Relaxed structures: CdHg2ZnTe4

Biaxial strain was applied to CdHg2ZnTe4 in the (110) plane. Positive strain is tensile. The atoms and the rest of the lattice relaxed, so that the only stress is the imposed one.

CdHg2ZnTe4 (P-4m2), relaxed in PBEsol+D3 (GPAW):
{"group": "P-4m2", "cell": {"a": 4.464, "c": 12.659}, "sites": [["Cd", "1c", 0.5, 0.5, 0.5], ["Hg", "2e", 0, 0, 0.2407], ["Te", "2g", 0, 0.5, 0.1098], ["Te", "2g", 0, 0.5, 0.6285], ["Zn", "1b", 0.5, 0.5, 0]]}

CdHg2ZnTe4 (P-4m2), relaxed in GAM (VASP):
{"group": "P-4m2", "cell": {"a": 4.71, "c": 13.404}, "sites": [["Cd", "1c", 0.5, 0.5, 0.5], ["Hg", "2e", 0, 0, 0.2412], ["Te", "2g", 0, 0.5, 0.1102], ["Te", "2g", 0, 0.5, 0.6283], ["Zn", "1b", 0.5, 0.5, 0]]}

CdHg2ZnTe4 (P-4m2), -2% biaxial strain in the (110) plane, relaxed in HSE06 (our DFT code):
{"group": "C222", "cell": {"a": 6.323, "b": 6.611, "c": 12.681}, "sites": [["Cd", "2c", 0, 0.5, 0.5], ["Hg", "4i", 0, 0, 0.2408], ["Te", "4k", 0.25, 0.25, 0.3706], ["Te", "4k", 0.25, 0.25, 0.8892], ["Zn", "2b", 0, 0.5, 0]]}

CdHg2ZnTe4 (P-4m2), -2% biaxial strain in the (110) plane, relaxed in PBEsol (our DFT code):
{"group": "C222", "cell": {"a": 6.258, "b": 6.555, "c": 12.569}, "sites": [["Cd", "2c", 0, 0.5, 0.5], ["Hg", "4i", 0, 0, 0.2404], ["Te", "4k", 0.25, 0.25, 0.3708], ["Te", "4k", 0.25, 0.25, 0.8904], ["Zn", "2b", 0, 0.5, 0]]}

CdHg2ZnTe4 (P-4m2), -2% biaxial strain in the (110) plane, relaxed in r2SCAN (our DFT code):
{"group": "C222", "cell": {"a": 6.312, "b": 6.607, "c": 12.691}, "sites": [["Cd", "2c", 0, 0.5, 0.5], ["Hg", "4i", 0, 0, 0.2401], ["Te", "4k", 0.25, 0.25, 0.3707], ["Te", "4k", 0.25, 0.25, 0.8907], ["Zn", "2b", 0, 0.5, 0]]}

CdHg2ZnTe4 (P-4m2), -2% biaxial strain in the (110) plane, relaxed in PBEsol+D3 (GPAW):
{"group": "C222", "cell": {"a": 6.187, "b": 6.486, "c": 12.406}, "sites": [["Cd", "2c", 0, 0.5, 0.5], ["Hg", "4i", 0, 0, 0.2404], ["Te", "4k", 0.25, 0.25, 0.3715], ["Te", "4k", 0.25, 0.25, 0.8906], ["Zn", "2b", 0, 0.5, 0]]}

CdHg2ZnTe4 (P-4m2), -2% biaxial strain in the (110) plane, relaxed in GAM (VASP):
{"group": "C222", "cell": {"a": 6.528, "b": 6.817, "c": 13.135}, "sites": [["Cd", "2c", 0, 0.5, 0.5], ["Hg", "4i", 0, 0, 0.241], ["Te", "4k", 0.25, 0.25, 0.3716], ["Te", "4k", 0.25, 0.25, 0.8901], ["Zn", "2b", 0, 0.5, 0]]}

CdHg2ZnTe4 (P-4m2), -2% biaxial strain in the (110) plane, relaxed in r2SCAN+rVV10+SOC (our DFT code):
{"group": "C222", "cell": {"a": 6.263, "b": 6.561, "c": 12.578}, "sites": [["Cd", "2c", 0, 0.5, 0.5], ["Hg", "4i", 0, 0, 0.2399], ["Te", "4k", 0.25, 0.25, 0.37], ["Te", "4k", 0.25, 0.25, 0.8902], ["Zn", "2b", 0, 0.5, 0]]}

CdHg2ZnTe4 (P-4m2), -1% biaxial strain in the (110) plane, relaxed in HSE06 (our DFT code):
{"group": "C222", "cell": {"a": 6.388, "b": 6.532, "c": 12.811}, "sites": [["Cd", "2c", 0, 0.5, 0.5], ["Hg", "4i", 0, 0, 0.2409], ["Te", "4k", 0.25, 0.25, 0.3706], ["Te", "4k", 0.25, 0.25, 0.8891], ["Zn", "2b", 0, 0.5, 0]]}

CdHg2ZnTe4 (P-4m2), -1% biaxial strain in the (110) plane, relaxed in PBEsol (our DFT code):
{"group": "C222", "cell": {"a": 6.321, "b": 6.472, "c": 12.697}, "sites": [["Cd", "2c", 0, 0.5, 0.5], ["Hg", "4i", 0, 0, 0.2404], ["Te", "4k", 0.25, 0.25, 0.3708], ["Te", "4k", 0.25, 0.25, 0.8902], ["Zn", "2b", 0, 0.5, 0]]}

CdHg2ZnTe4 (P-4m2), -1% biaxial strain in the (110) plane, relaxed in r2SCAN (our DFT code):
{"group": "C222", "cell": {"a": 6.377, "b": 6.524, "c": 12.821}, "sites": [["Cd", "2c", 0, 0.5, 0.5], ["Hg", "4i", 0, 0, 0.2402], ["Te", "4k", 0.25, 0.25, 0.3707], ["Te", "4k", 0.25, 0.25, 0.8905], ["Zn", "2b", 0, 0.5, 0]]}

CdHg2ZnTe4 (P-4m2), -1% biaxial strain in the (110) plane, relaxed in PBEsol+D3 (GPAW):
{"group": "C222", "cell": {"a": 6.25, "b": 6.4, "c": 12.533}, "sites": [["Cd", "2c", 0, 0.5, 0.5], ["Hg", "4i", 0, 0, 0.2405], ["Te", "4k", 0.25, 0.25, 0.3715], ["Te", "4k", 0.25, 0.25, 0.8904], ["Zn", "2b", 0, 0.5, 0]]}

CdHg2ZnTe4 (P-4m2), -1% biaxial strain in the (110) plane, relaxed in GAM (VASP):
{"group": "C222", "cell": {"a": 6.595, "b": 6.741, "c": 13.269}, "sites": [["Cd", "2c", 0, 0.5, 0.5], ["Hg", "4i", 0, 0, 0.2411], ["Te", "4k", 0.25, 0.25, 0.3716], ["Te", "4k", 0.25, 0.25, 0.89], ["Zn", "2b", 0, 0.5, 0]]}

CdHg2ZnTe4 (P-4m2), -1% biaxial strain in the (110) plane, relaxed in r2SCAN+rVV10+SOC (our DFT code):
{"group": "C222", "cell": {"a": 6.327, "b": 6.477, "c": 12.706}, "sites": [["Cd", "2c", 0, 0.5, 0.5], ["Hg", "4i", 0, 0, 0.24], ["Te", "4k", 0.25, 0.25, 0.37], ["Te", "4k", 0.25, 0.25, 0.8901], ["Zn", "2b", 0, 0.5, 0]]}

CdHg2ZnTe4 (P-4m2), +1% biaxial strain in the (110) plane, relaxed in HSE06 (our DFT code):
{"group": "C222", "cell": {"a": 6.371, "b": 6.517, "c": 13.069}, "sites": [["Cd", "2c", 0, 0.5, 0.5], ["Hg", "4i", 0, 0, 0.2411], ["Te", "4k", 0.25, 0.25, 0.1112], ["Te", "4k", 0.25, 0.25, 0.6294], ["Zn", "2b", 0, 0.5, 0]]}

CdHg2ZnTe4 (P-4m2), +1% biaxial strain in the (110) plane, relaxed in PBEsol (our DFT code):
{"group": "C222", "cell": {"a": 6.297, "b": 6.449, "c": 12.954}, "sites": [["Cd", "2c", 0, 0.5, 0.5], ["Hg", "4i", 0, 0, 0.2406], ["Te", "4k", 0.25, 0.25, 0.1101], ["Te", "4k", 0.25, 0.25, 0.6291], ["Zn", "2b", 0, 0.5, 0]]}

CdHg2ZnTe4 (P-4m2), +1% biaxial strain in the (110) plane, relaxed in r2SCAN (our DFT code):
{"group": "C222", "cell": {"a": 6.357, "b": 6.506, "c": 13.08}, "sites": [["Cd", "2c", 0, 0.5, 0.5], ["Hg", "4i", 0, 0, 0.2403], ["Te", "4k", 0.25, 0.25, 0.1098], ["Te", "4k", 0.25, 0.25, 0.6293], ["Zn", "2b", 0, 0.5, 0]]}

CdHg2ZnTe4 (P-4m2), +1% biaxial strain in the (110) plane, relaxed in PBEsol+D3 (GPAW):
{"group": "C222", "cell": {"a": 6.225, "b": 6.377, "c": 12.786}, "sites": [["Cd", "2c", 0, 0.5, 0.5], ["Hg", "4i", 0, 0, 0.2408], ["Te", "4k", 0.25, 0.25, 0.11], ["Te", "4k", 0.25, 0.25, 0.6285], ["Zn", "2b", 0, 0.5, 0]]}

CdHg2ZnTe4 (P-4m2), +1% biaxial strain in the (110) plane, relaxed in GAM (VASP):
{"group": "C222", "cell": {"a": 6.581, "b": 6.728, "c": 13.538}, "sites": [["Cd", "2c", 0, 0.5, 0.5], ["Hg", "4i", 0, 0, 0.2413], ["Te", "4k", 0.25, 0.25, 0.1103], ["Te", "4k", 0.25, 0.25, 0.6283], ["Zn", "2b", 0, 0.5, 0]]}

CdHg2ZnTe4 (P-4m2), +1% biaxial strain in the (110) plane, relaxed in r2SCAN+rVV10+SOC (our DFT code):
{"group": "C222", "cell": {"a": 6.304, "b": 6.455, "c": 12.963}, "sites": [["Cd", "2c", 0, 0.5, 0.5], ["Hg", "4i", 0, 0, 0.2402], ["Te", "4k", 0.25, 0.25, 0.1102], ["Te", "4k", 0.25, 0.25, 0.63], ["Zn", "2b", 0, 0.5, 0]]}

CdHg2ZnTe4 (P-4m2), +2% biaxial strain in the (110) plane, relaxed in HSE06 (our DFT code):
{"group": "C222", "cell": {"a": 6.29, "b": 6.581, "c": 13.199}, "sites": [["Cd", "2c", 0, 0.5, 0.5], ["Hg", "4i", 0, 0, 0.2412], ["Te", "4k", 0.25, 0.25, 0.1114], ["Te", "4k", 0.25, 0.25, 0.6293], ["Zn", "2b", 0, 0.5, 0]]}

CdHg2ZnTe4 (P-4m2), +2% biaxial strain in the (110) plane, relaxed in PBEsol (our DFT code):
{"group": "C222", "cell": {"a": 6.212, "b": 6.513, "c": 13.082}, "sites": [["Cd", "2c", 0, 0.5, 0.5], ["Hg", "4i", 0, 0, 0.2408], ["Te", "4k", 0.25, 0.25, 0.1103], ["Te", "4k", 0.25, 0.25, 0.6291], ["Zn", "2b", 0, 0.5, 0]]}

CdHg2ZnTe4 (P-4m2), +2% biaxial strain in the (110) plane, relaxed in r2SCAN (our DFT code):
{"group": "C222", "cell": {"a": 6.271, "b": 6.57, "c": 13.209}, "sites": [["Cd", "2c", 0, 0.5, 0.5], ["Hg", "4i", 0, 0, 0.2404], ["Te", "4k", 0.25, 0.25, 0.1099], ["Te", "4k", 0.25, 0.25, 0.6292], ["Zn", "2b", 0, 0.5, 0]]}

CdHg2ZnTe4 (P-4m2), +2% biaxial strain in the (110) plane, relaxed in PBEsol+D3 (GPAW):
{"group": "C222", "cell": {"a": 6.135, "b": 6.44, "c": 12.913}, "sites": [["Cd", "2c", 0, 0.5, 0.5], ["Hg", "4i", 0, 0, 0.2409], ["Te", "4k", 0.25, 0.25, 0.1102], ["Te", "4k", 0.25, 0.25, 0.6284], ["Zn", "2b", 0, 0.5, 0]]}

CdHg2ZnTe4 (P-4m2), +2% biaxial strain in the (110) plane, relaxed in GAM (VASP):
{"group": "C222", "cell": {"a": 6.504, "b": 6.794, "c": 13.672}, "sites": [["Cd", "2c", 0, 0.5, 0.5], ["Hg", "4i", 0, 0, 0.2414], ["Te", "4k", 0.25, 0.25, 0.1104], ["Te", "4k", 0.25, 0.25, 0.6282], ["Zn", "2b", 0, 0.5, 0]]}

CdHg2ZnTe4 (P-4m2), +2% biaxial strain in the (110) plane, relaxed in r2SCAN+rVV10+SOC (our DFT code):
{"group": "C222", "cell": {"a": 6.215, "b": 6.519, "c": 13.091}, "sites": [["Cd", "2c", 0, 0.5, 0.5], ["Hg", "4i", 0, 0, 0.2403], ["Te", "4k", 0.25, 0.25, 0.1104], ["Te", "4k", 0.25, 0.25, 0.6299], ["Zn", "2b", 0, 0.5, 0]]}

CdHg2ZnTe4 (P-4m2), +2% biaxial strain in the (110) plane, relaxed in LDA (CP2K):
{"group": "C222", "cell": {"a": 6.178, "b": 6.474, "c": 12.992}, "sites": [["Cd", "2c", 0, 0.5, 0.5], ["Hg", "4i", 0, 0, 0.2406], ["Te", "4k", 0.25, 0.25, 0.1099], ["Te", "4k", 0.25, 0.25, 0.6292], ["Zn", "2b", 0, 0.5, 0]]}

CdHg2ZnTe4 (P-4m2), +2% biaxial strain in the (110) plane, other dimensions held, relaxed in HSE06 (our DFT code):
{"group": "C222", "cell": {"a": 6.452, "b": 6.581, "c": 13.199}, "sites": [["Cd", "2c", 0, 0.5, 0.5], ["Hg", "4i", 0, 0, 0.2413], ["Te", "4k", 0.25, 0.25, 0.1115], ["Te", "4k", 0.25, 0.25, 0.6293], ["Zn", "2b", 0, 0.5, 0]]}

CdHg2ZnTe4 (P-4m2), +2% biaxial strain in the (110) plane, other dimensions held, relaxed in PBEsol (our DFT code):
{"group": "C222", "cell": {"a": 6.385, "b": 6.513, "c": 13.082}, "sites": [["Cd", "2c", 0, 0.5, 0.5], ["Hg", "4i", 0, 0, 0.2408], ["Te", "4k", 0.25, 0.25, 0.1104], ["Te", "4k", 0.25, 0.25, 0.6291], ["Zn", "2b", 0, 0.5, 0]]}

CdHg2ZnTe4 (P-4m2), +2% biaxial strain in the (110) plane, other dimensions held, relaxed in r2SCAN (our DFT code):
{"group": "C222", "cell": {"a": 6.441, "b": 6.57, "c": 13.209}, "sites": [["Cd", "2c", 0, 0.5, 0.5], ["Hg", "4i", 0, 0, 0.2405], ["Te", "4k", 0.25, 0.25, 0.11], ["Te", "4k", 0.25, 0.25, 0.6292], ["Zn", "2b", 0, 0.5, 0]]}

CdHg2ZnTe4 (P-4m2), +2% biaxial strain in the (110) plane, other dimensions held, relaxed in PBEsol+D3 (GPAW):
{"group": "C222", "cell": {"a": 6.314, "b": 6.44, "c": 12.913}, "sites": [["Cd", "2c", 0, 0.5, 0.5], ["Hg", "4i", 0, 0, 0.241], ["Te", "4k", 0.25, 0.25, 0.1103], ["Te", "4k", 0.25, 0.25, 0.6284], ["Zn", "2b", 0, 0.5, 0]]}

CdHg2ZnTe4 (P-4m2), +2% biaxial strain in the (110) plane, other dimensions held, relaxed in GAM (VASP):
{"group": "C222", "cell": {"a": 6.661, "b": 6.794, "c": 13.672}, "sites": [["Cd", "2c", 0, 0.5, 0.5], ["Hg", "4i", 0, 0, 0.2415], ["Te", "4k", 0.25, 0.25, 0.1105], ["Te", "4k", 0.25, 0.25, 0.6281], ["Zn", "2b", 0, 0.5, 0]]}

CdHg2ZnTe4 (P-4m2), +2% biaxial strain in the (110) plane, other dimensions held, relaxed in r2SCAN+rVV10+SOC (our DFT code):
{"group": "C222", "cell": {"a": 6.391, "b": 6.519, "c": 13.091}, "sites": [["Cd", "2c", 0, 0.5, 0.5], ["Hg", "4i", 0, 0, 0.2403], ["Te", "4k", 0.25, 0.25, 0.1105], ["Te", "4k", 0.25, 0.25, 0.6299], ["Zn", "2b", 0, 0.5, 0]]}
